Relaxed structures: MnFeCo3Ni3

In MnFeCo3Ni3, every Mn atom was replaced by Pd, Hf or Pt. Each began in the structure of MnFeCo3Ni3, and the atoms and the lattice relaxed within its symmetry.

MnFeCo3Ni3 (P4mm), spin-polarized, relaxed in r2SCAN+rVV10 (VASP):
{"group": "P4mm", "cell": {"a": 3.504, "c": 7.219}, "sites": [["Co", "1b", 0.5, 0.5, 0.5041], ["Co", "2c", 0, 0.5, 0.2546], ["Fe", "1a", 0, 0, 0.5047], ["Mn", "1a", 0, 0, 0.9941], ["Ni", "1b", 0.5, 0.5, 0.9967], ["Ni", "2c", 0, 0.5, 0.7456]]}

PtFeCo3Ni3 (P4mm), spin-polarized, relaxed in PBE (GPAW):
{"group": "P4mm", "cell": {"a": 3.598, "c": 7.239}, "sites": [["Co", "1b", 0.5, 0.5, 0.4999], ["Co", "2c", 0, 0.5, 0.2568], ["Fe", "1a", 0, 0, 0.501], ["Ni", "1b", 0.5, 0.5, 0.0032], ["Ni", "2c", 0, 0.5, 0.7406], ["Pt", "1a", 0, 0, 0.0012]]}

PtFeCo3Ni3 (P4mm), spin-polarized, relaxed in r2SCAN+rVV10 (VASP):
{"group": "P4mm", "cell": {"a": 3.561, "c": 7.174}, "sites": [["Co", "1b", 0.5, 0.5, 0.5001], ["Co", "2c", 0, 0.5, 0.256], ["Fe", "1a", 0, 0, 0.5027], ["Ni", "1b", 0.5, 0.5, 0.0022], ["Ni", "2c", 0, 0.5, 0.7412], ["Pt", "1a", 0, 0, 0.0005]]}
